Orthorhombic PdPt7Sn from first principles

PdPt7Sn was built from Pd8Sn (I4/mmm) by replacing 87.5% of the Pd by Pt in an ordered pattern.

How was it computed?
Structure relaxed by r2SCAN in the program VASP. Relaxed separately: the machine-learned potential SevenNet-l3i5 and optPBE-vdW (VASP).

Computing times, on virtual CPUs of a shared Intel Xeon server
Method | k-points | One run
r2SCAN (VASP) | 9×9×9 | 4.2 min on 8 CPUs
optPBE-vdW (VASP) | 9×9×9 | 3.2 min on 12 CPUs
SevenNet-l3i5 | n/a | under 1 s on 1 CPU
One run is the wall time to compute the 9-atom cell from scratch, at fixed geometry with those k-points, plus any analysis of its bands, orbitals and charges, which differs between methods.

optPBE-vdW is a nonlocal van der Waals functional whose exchange was fitted to molecular dimers. The density of states is a broadened average over interpolated bands, and can be 20% or more from the value at the Fermi level itself.

Where are the atoms?
The crystal is orthorhombic (Imm2). Its primitive cell in POSCAR format:
PdPt7Sn
1.0
-4.1845 4.2182 2.0015
4.1845 -4.2182 2.0015
4.1845 4.2182 -2.0015
Pt Pd Sn
7 1 1
Direct
0.3334 0.3332 0.6667
0.667 0.6668 0.3338
0.333 0.6668 0.9997
0.6666 0.3332 0.9998
0 0.3338 0.3338
0.334 0.0002 0.3342
0.666 0.0002 0.6662
0 0.667 0.667
0 0.9988 0.9988

What is known of its stability?
At 0 K, SevenNet-l3i5 finds no imaginary vibration in a supercell of 72 atoms.

What does the calculation predict?
Formation energy (eV/atom): r2SCAN gives −0.177, SevenNet-l3i5 gives −0.165, optPBE-vdW gives −0.153
Volume per atom (Å³): r2SCAN gives 15.70, SevenNet-l3i5 gives 16.19, optPBE-vdW gives 16.28
Bulk modulus (GPa): SevenNet-l3i5 gives 213
Density of states within 0.4 eV of E_F (states/eV per atom): r2SCAN gives 0.92, optPBE-vdW gives 1.04

It has no band gap in r2SCAN, and the states at the Fermi level are mainly Pt d.